Sr2CoAuC (P4/mmm)

Sr2CoAuC was built from Sr2CoAuN (P4/mmm) by replacing N by C.

Method
r2SCAN: meta-GGA DFT (our DFT code), gave the structure
HSE06: hybrid DFT (our DFT code), relaxed for itself
PBEsol: plane-wave DFT (our DFT code), relaxed for itself
r2SCAN-L: meta-GGA DFT (VASP), relaxed for itself

Computing times, on virtual CPUs of a shared Intel Xeon server
Method | k-points | One run
r2SCAN (our DFT code) | 7×7×11 | 51 s on 1 CPU
PBEsol (our DFT code) | 7×7×11 | 51 s on 1 CPU
r2SCAN (our DFT code, second run) | 7×7×11 | 36 s on 1 CPU
r2SCAN-L (VASP) | 7×7×11 | not given
HSE06 (our DFT code) | 6×6×9 | 61 s on 4 CPUs
HSE06 (VASP) | 6×6×10 | not given
PBEsol+DMFT (w2dynamics) | 10×6×6 | not given
One run is the wall time to compute the 5-atom cell from scratch, at fixed geometry with those k-points, plus any analysis of its bands, orbitals and charges, which differs between methods. HSE06 (VASP) takes its exact exchange from every second k-point along each axis. DMFT's k-points and times are for primitive cells, which can have fewer atoms, and one run covers its bands and all the iterations of its loop.

The properties listed below are for a state with no moment on Co. The formation energy's elemental references include diamond-cubic C. HSE06 tends to make a metal's bands too wide and its moments too large, so a GGA is often nearer to measurement. r2SCAN-L is an orbital-free form of r2SCAN, which takes the density's Laplacian in place of the kinetic energy density. The density of states is a broadened average over interpolated bands, and can be 20% or more from the value at the Fermi level itself.

Properties
Property | r2SCAN | HSE06 | PBEsol | r2SCAN-L
Formation energy (eV/atom) | −0.217 | −0.017 | −0.165 | −0.258
Volume per atom (Å³) | 21.61 | 21.68 | 20.94 | 21.79
Bulk modulus (GPa) | n/a | 66 | 70 | n/a
Density of states at E_F (states/eV per atom) | 0.42 | 0.37 | 0.45 | 0.44
Shear modulus (GPa) | n/a | 33 | 35 | n/a
Debye temperature from elasticity (K) | n/a | 262 | 269 | n/a
Highest phonon at Γ (cm⁻¹) | 695 | 646 | 724 | n/a

It has no band gap in r2SCAN. It has none in HSE06 either. Dynamical mean-field theory (PBEsol+DMFT in w2dynamics; U = 8.1 eV and J = 0.88 eV on Co d) describes the paramagnet at 600 K. Such results depend on U and J. The paramagnet is a metal whose quasiparticles are damped, so its mass enhancement is rough. It has a mass enhancement of 4.7 and unscreened d moments of up to 1.2 μB.

Stability
At 0 K, r2SCAN finds no imaginary vibration at the zone centre.

Structure
The crystal is tetragonal (P4/mmm). Its primitive cell in POSCAR format:
Sr2CoAuC
1.0
5.4705 0 0
0 5.4705 0
0 0 3.6102
C Co Sr Au
1 1 2 1
Direct
0 0 0.5
0 0 0
0 0.5 0.5
0.5 0 0.5
0.5 0.5 0